AgCu2Al3 (C2)

The starting structure is that of Cu (Fm-3m), with 1/2 of the Cu replaced by Al and 1/6 of the Cu replaced by Ag in one ordered arrangement.

How was it computed?
The geometry is from PBEsol (VASP, 500 eV cutoff) under symmetry constraints. Values from the machine-learned potential PET-OMat-S follow a separate relaxation.

Computing times, on virtual CPUs of a shared server
Method | k-points | One run
PBEsol (VASP) | 9×9×8 | not given
r2SCAN (GPAW) | 9×9×8 | 5.2 min on 8 CPUs
PET-OMat-S | n/a | under 1 s on 1 CPU
One run is the wall time to compute the 6-atom cell from scratch, at fixed geometry with those k-points, plus any analysis of its bands, orbitals and charges, which differs between methods.

The density of states is a broadened average over interpolated bands, and can be 20% or more from the value at the Fermi level itself.

Where are the atoms?
data_AgCu2Al3
_symmetry_space_group_name_H-M 'C2'
_symmetry_Int_Tables_number 5
_cell_length_a 4.747
_cell_length_b 8.007
_cell_length_c 4.674
_cell_angle_alpha 90
_cell_angle_beta 105.78
_cell_angle_gamma 90
loop_
_atom_site_label
_atom_site_fract_x
_atom_site_fract_y
_atom_site_fract_z
Al1 0 0.0055 0
Al2 0 0.6765 0
Al3 0 0.4967 0.5
Cu1 0 0.156 0.5
Cu2 0 0.8292 0.5
Ag1 0 0.336 0

What does the calculation predict?
Property | PBEsol | PET-OMat-S
Formation energy (eV/atom) | −0.065 | −0.069
Volume per atom (Å³) | 14.25 | 14.67
Bulk modulus (GPa) | n/a | 100
Density of states at E_F (states/eV per atom) | 0.31 | n/a

It has no band gap in PBEsol.

What is known of its stability?
At 0 K, PET-OMat-S finds no imaginary vibration in a supercell of 48 atoms.